Monoclinic LaInCl6 from first principles

This crystal was built from YInCl6 (C2) by rearranging the Y and In atoms into a pattern of space group C2/c, then replacing Y by La.

Method
The geometry is from rev-vdW-DF2 (VASP, 500 eV cutoff) under symmetry constraints. Single-point runs followed with the hybrid HSE06+D3(BJ) (VASP).

Computing times, on virtual CPUs of a shared Intel Xeon server
Method | k-points | One run
rev-vdW-DF2 (VASP) | 4×3×3 | 3.2 min on 8 CPUs
r2SCAN+D3(BJ) (VASP) | 4×3×3 | 14 min on 2 CPUs
Hartree-Fock (VASP) | 2×2×2 | 4.7 min on 16 CPUs
HSE06+D3(BJ) (VASP) | 2×2×2 | 3.3 min on 16 CPUs
One run is the wall time to compute the 16-atom cell from scratch, at fixed geometry with those k-points, plus any analysis of its bands, orbitals and charges, which differs between methods.

Structure
The crystal is monoclinic (C2/c). Its primitive cell in extended XYZ format, in Å:
16
Lattice="-6.6621 0 0.0403 1.0489 -6.1257 5.9329 1.0489 6.1257 5.9329" pbc="T T T"
Cl -4.633 -3.665 7.492
Cl -1.301 1.72 7.472
Cl -3.263 1.72 4.434
Cl 0.068 -3.665 4.414
Cl -3.47 -1.865 4.559
Cl -0.024 4.337 4.427
Cl -4.54 4.337 7.479
Cl -1.094 -1.865 7.347
Cl -2.258 -0.156 1.526
Cl -4.425 -0.079 7.367
Cl -0.139 -0.079 4.539
Cl -2.307 -0.156 10.38
La 1.049 -5.813 5.933
La -2.282 3.868 5.953
In -2.282 -0.081 5.953
In 1.049 -1.864 5.933

Properties
Method | Band gap (eV) | Formation energy (eV/atom) | Volume per atom (Å³) | Harmonic-mean electron mass (m_e)
rev-vdW-DF2 | 3.38 | −1.860 | 30.30 | 0.906
HSE06+D3(BJ) | 4.89 | n/a | n/a | n/a

In rev-vdW-DF2 the gap is nearly direct; the valence edge is mainly Cl p; the conduction edge is mainly In s and Cl p. Hartree-Fock typically makes a semiconductor's gap 5.9 eV too wide. Hartree-Fock in the program VASP disagrees on the band gap, giving 12.29 eV.

Stability
At 0 K, the machine-learned potential MACE-MPA-0+D3(BJ) finds a vibration that is very soft or unstable.